Relaxed structures: Zr3C2N

Films of Zr3C2N with (10-10) faces were cut to different thicknesses. Each has the bulk's composition, and bare surfaces. Indices refer to the conventional cell of the ordered crystal (P6322). On the hexagonal axes of the simpler crystal in which C and N aren't told apart, (10-10) is of the type {11-20}. The in-plane lattice was held at the bulk's, and all atoms relaxed.

The (10-10) surface of Zr3C2N (P6322), 4.9 Å film, relaxed in PBEsol:
12
Lattice="5.6174 0 0 0 5.4504 0 0 0 16.2893" pbc="T T F"
Zr 4.028 1.324 6.579
C 0 2.725 6.624
Zr 1.59 4.127 6.579
N 0 0 6.693
C 2.809 0 8.121
Zr 1 1.363 8.145
Zr 4.618 4.088 8.145
C 2.809 2.725 8.168
N 0 2.725 9.596
C 0 0 9.665
Zr 4.028 1.401 9.71
Zr 1.59 4.049 9.71

The (10-10) surface of Zr3C2N (P6322), 9.7 Å film, relaxed in PBEsol:
24
Lattice="5.6174 0 0 0 5.4504 0 0 0 21.1541" pbc="T T F"
Zr 4.026 1.33 6.558
Zr 1.592 4.12 6.558
C 0 2.725 6.684
N 0 0 6.76
C 2.809 0 8.04
C 2.809 2.725 8.043
Zr 0.961 1.374 8.165
Zr 4.656 4.076 8.165
C 0 0 9.819
Zr 3.779 1.366 9.764
N 0 2.725 9.807
Zr 1.838 4.084 9.764
N 2.809 0 11.347
C 2.809 2.725 11.335
Zr 0.97 1.359 11.39
Zr 4.647 4.091 11.39
Zr 3.77 1.351 12.99
Zr 1.847 4.099 12.99
C 0 0 13.111
C 0 2.725 13.114
N 2.809 2.725 14.394
C 2.809 0 14.47
Zr 1.217 1.395 14.596
Zr 4.4 4.055 14.596

The (10-10) surface of Zr3C2N (P6322), 14.6 Å film, relaxed in PBEsol:
36
Lattice="5.6174 0 0 0 5.4504 0 0 0 26.0189" pbc="T T F"
Zr 4.023 1.33 6.559
Zr 1.594 4.121 6.559
C 0 2.725 6.677
N 0 0 6.751
C 2.809 0 8.049
C 2.809 2.725 8.05
Zr 0.959 1.374 8.159
Zr 4.658 4.077 8.159
C 0 0 9.798
Zr 3.777 1.365 9.773
N 0 2.725 9.797
Zr 1.84 4.086 9.773
N 2.809 0 11.382
Zr 0.952 1.36 11.37
C 2.809 2.725 11.375
Zr 4.665 4.09 11.37
C 0 0 13.007
Zr 3.72 1.363 13.009
C 0 2.725 13.012
Zr 1.897 4.088 13.009
C 2.809 0 14.644
Zr 0.952 1.365 14.649
N 2.809 2.725 14.636
Zr 4.665 4.085 14.649
N 0 0 16.222
Zr 3.777 1.361 16.246
C 0 2.725 16.22
Zr 1.84 4.09 16.246
Zr 0.959 1.351 17.86
Zr 4.658 4.099 17.86
C 2.809 0 17.969
C 2.809 2.725 17.97
C 0 0 19.341
N 0 2.725 19.268
Zr 4.023 1.396 19.459
Zr 1.594 4.055 19.459
